Relaxed structures: IrCu

A uniaxial stress strained IrCu along [1-100]. Positive strain is tensile. The atoms and the rest of the lattice relaxed, so that the only stress is the imposed one.

IrCu (P-6m2), -0.75% uniaxial strain along [1-100], relaxed in PBEsol (VASP):
{"group": "Amm2", "cell": {"a": 4.282, "b": 2.663, "c": 4.564}, "sites": [["Cu", "2b", 0.5, 0, 0.6675], ["Ir", "2a", 0, 0, 0.3325]]}

IrCu (P-6m2), -1.5% uniaxial strain along [1-100], relaxed in PBEsol (VASP):
{"group": "Amm2", "cell": {"a": 4.289, "b": 2.672, "c": 4.529}, "sites": [["Cu", "2b", 0.5, 0, 0.6684], ["Ir", "2a", 0, 0, 0.3316]]}

IrCu (P-6m2), -2.25% uniaxial strain along [1-100], relaxed in PBEsol (VASP):
{"group": "Amm2", "cell": {"a": 4.295, "b": 2.682, "c": 4.495}, "sites": [["Cu", "2b", 0.5, 0, 0.6693], ["Ir", "2a", 0, 0, 0.3307]]}

IrCu (P-6m2), -2.25% uniaxial strain along [1-100], other dimensions held, relaxed in PBEsol (VASP):
{"group": "Amm2", "cell": {"a": 4.275, "b": 2.655, "c": 4.495}, "sites": [["Cu", "2b", 0.5, 0, 0.6686], ["Ir", "2a", 0, 0, 0.3314]]}
